Relaxed structures: InAlP2

In InAlP2, one Al atom in 8 was replaced by Si or Ge. All runs used one cell of 32 atoms, in which the atoms and the lattice relaxed.

InAlP2 (P-4m2), relaxed in r2SCAN (VASP):
{"group": "P-4m2", "cell": {"a": 4.016, "c": 11.383}, "sites": [["Al", "2g", 0, 0.5, 0.1156], ["In", "2g", 0, 0.5, 0.6347], ["P", "1b", 0.5, 0.5, 0], ["P", "1c", 0.5, 0.5, 0.5], ["P", "2e", 0, 0, 0.2291]]}

Si substituting for Al in InAlP2 (P-4m2), 1 in 8, relaxed in r2SCAN (VASP):
32
Lattice="0 8.0182 0 -8.0834 0 0 4.0417 4.0091 11.2527" pbc="T T T"
P 0 4.015 0.007
P 0 8.012 0.007
Al -6.062 4.039 1.278
Al -2.021 4.039 1.278
Al -6.062 7.988 1.278
Al -2.021 7.988 1.278
P -6.03 2.005 2.526
P -2.053 2.005 2.526
P -6.052 6.014 2.6
P -2.031 6.014 2.6
In 0 2.005 4.037
In -4.042 2.005 4.098
In 0 6.014 4.117
In -4.042 6.014 4.153
P 0 3.986 5.618
P 0 8.042 5.618
P -4.042 3.984 5.667
P -4.042 8.043 5.667
In -2.001 3.996 7.159
In 2.001 3.996 7.159
In -2.001 8.031 7.159
In 2.001 8.031 7.159
P -2.021 6.014 8.685
P 2.021 6.014 8.685
P -1.984 10.023 8.747
P 1.984 10.023 8.747
Al 0 6.014 9.935
Si 0 10.023 9.923
Al -4.042 6.014 9.959
Al -4.042 10.023 9.958
P 0 8.081 11.208
P 0 11.965 11.208

Si substituting for Al in InAlP2 (P-4m2), 1 in 8, relaxed in PBEsol (VASP):
32
Lattice="0 7.9983 0 -8.0771 0 0 4.0385 3.9992 11.202" pbc="T T T"
P 0 4.005 0.009
P 0 7.992 0.009
Al -6.057 4.035 1.274
Al -2.02 4.035 1.274
Al -6.057 7.963 1.274
Al -2.02 7.963 1.274
P -6.021 2 2.516
P -2.056 2 2.516
P -6.046 5.999 2.605
P -2.031 5.999 2.605
In 0 2 4.006
In -4.039 2 4.081
In -4.039 5.999 4.146
In 0 5.999 4.105
P -4.039 3.971 5.647
P 0 3.97 5.589
P -4.039 8.027 5.647
P 0 8.027 5.589
In -1.996 3.986 7.121
In 1.996 3.986 7.121
In -1.996 8.012 7.121
In 1.996 8.012 7.121
P -2.019 5.999 8.639
P 2.019 5.999 8.639
P -1.981 9.998 8.701
P 1.981 9.998 8.701
Al -4.039 5.999 9.912
Al 0 5.999 9.887
Al -4.039 9.998 9.912
Si 0 9.998 9.869
P 0 8.068 11.159
P 0 11.928 11.159

Ge substituting for Al in InAlP2 (P-4m2), 1 in 8, spin-polarized, relaxed in r2SCAN (VASP):
32
Lattice="0 8.0503 0 -8.0785 0 0 4.0393 4.0252 11.3421" pbc="T T T"
P -4.039 0.032 0.017
P 0 0.002 0.003
P -4.039 3.993 0.017
P 0 4.023 0.003
Al -6.067 4.025 1.309
Al -2.011 4.025 1.309
Al -6.067 8.05 1.309
Al -2.011 8.05 1.309
P -6.059 2.013 2.597
P -2.02 2.013 2.597
P -6.063 6.038 2.594
P -2.015 6.038 2.594
In -4.039 2.013 4.137
In 0 2.013 4.143
In -4.039 6.038 4.127
In 0 6.038 4.148
P -4.039 4.029 5.663
P 0 4.023 5.682
P -4.039 8.047 5.663
P 0 8.053 5.682
In -2.028 4.033 7.197
In 2.028 4.033 7.197
In -2.028 8.043 7.197
In 2.028 8.043 7.197
P -2.073 10.063 8.738
P 2.073 10.063 8.738
P -2.021 6.038 8.752
P 2.021 6.038 8.752
Al -4.039 6.038 10.035
Al 0 6.038 10.026
Al -4.039 10.063 10.047
Ge 0 10.063 10.012

Ge substituting for Al in InAlP2 (P-4m2), 1 in 8, spin-polarized, relaxed in PBEsol (VASP):
32
Lattice="0 8.035 0 -8.0691 0 0 4.0346 4.0175 11.2779" pbc="T T T"
P -4.035 0.018 0.012
P 0 0.003 0.005
P -4.035 3.999 0.012
P 0 4.015 0.005
Al -6.059 4.022 1.302
Al -2.01 4.022 1.302
Al -6.059 8.03 1.302
Al -2.01 8.03 1.302
P -6.045 2.009 2.582
P -2.024 2.009 2.582
P -6.056 6.026 2.592
P -2.013 6.026 2.592
In -4.035 2.009 4.116
In 0 2.009 4.11
In -4.035 6.026 4.113
In 0 6.026 4.131
P -4.035 4.018 5.636
P 0 4.01 5.647
P -4.035 8.035 5.636
P 0 8.042 5.647
In -2.022 4.023 7.153
In 2.022 4.023 7.153
In -2.022 8.029 7.153
In 2.022 8.029 7.153
P -2.018 6.026 8.696
P 2.018 6.026 8.696
P -2.063 10.044 8.688
P 2.063 10.044 8.688
Ge 0 10.044 9.948
Al -4.035 6.026 9.975
Al 0 6.026 9.966
Al -4.035 10.044 9.993
